Relaxed structures: TaWS4

The amount of Sb in TaWS4 was varied, by putting it in place of one S atom (next to 3 W) in cells of 24 and 6 atoms. In each cell the atoms and the lattice relaxed.

Sb substituting for S (next to 3 W) in TaWS4 (P-6m2), 6.25% Sb, relaxed in r2SCAN+D3(BJ) (VASP):
{"group": "P3m1", "cell": {"a": 6.526, "c": 12.428}, "sites": [["S", "1a", 0, 0, 0.1247], ["S", "1b", "1/3", "2/3", 0.3714], ["S", "1b", "1/3", "2/3", 0.6242], ["S", "3d", 0.0003, 0.5002, 0.8841], ["S", "3d", 0.0018, 0.5009, 0.1292], ["S", "3d", 0.3319, 0.1659, 0.6233], ["S", "3d", 0.3339, 0.1669, 0.3703], ["Sb", "1a", 0, 0, 0.8442], ["Ta", "1a", 0, 0, 0.4957], ["Ta", "3d", 0.5002, 0.0003, 0.4977], ["W", "1b", "1/3", "2/3", 0.0064], ["W", "3d", 0.3363, 0.1682, 0.0065]]}

Sb substituting for S (next to 3 W) in TaWS4 (P-6m2), 6.25% Sb, relaxed in rev-vdW-DF2 (VASP):
{"group": "P3m1", "cell": {"a": 6.516, "c": 12.398}, "sites": [["S", "1a", 0, 0, 0.1272], ["S", "1b", "1/3", "2/3", 0.3695], ["S", "1b", "1/3", "2/3", 0.6268], ["S", "3d", 0.0004, 0.5002, 0.8821], ["S", "3d", 0.0011, 0.5005, 0.1308], ["S", "3d", 0.3319, 0.166, 0.6252], ["S", "3d", 0.3343, 0.1671, 0.3689], ["Sb", "1a", 0, 0, 0.84], ["Ta", "1a", 0, 0, 0.4957], ["Ta", "3d", 0.0008, 0.5004, 0.498], ["W", "1b", "1/3", "2/3", 0.0062], ["W", "3d", 0.335, 0.1675, 0.0064]]}

Sb substituting for S (next to 3 W) in TaWS4 (P-6m2), 25% Sb, relaxed in r2SCAN+D3(BJ) (VASP):
6
Lattice="3.2463 0 0 -1.6231 2.8114 0 0 0 13.0123" pbc="T T T"
W 0 0 0.336
S 0 1.874 1.821
S 0 0 4.832
Ta 0 1.874 6.404
S 0 0 7.985
Sb 0 1.874 11.153

Sb substituting for S (next to 3 W) in TaWS4 (P-6m2), 25% Sb, relaxed in rev-vdW-DF2 (VASP):
6
Lattice="3.2461 0 0 -1.6231 2.8112 0 0 0 12.9759" pbc="T T T"
W 0 0 0.323
S 0 1.874 1.831
S 0 0 4.812
Ta 0 1.874 6.401
S 0 0 8
Sb 0 1.874 11.073
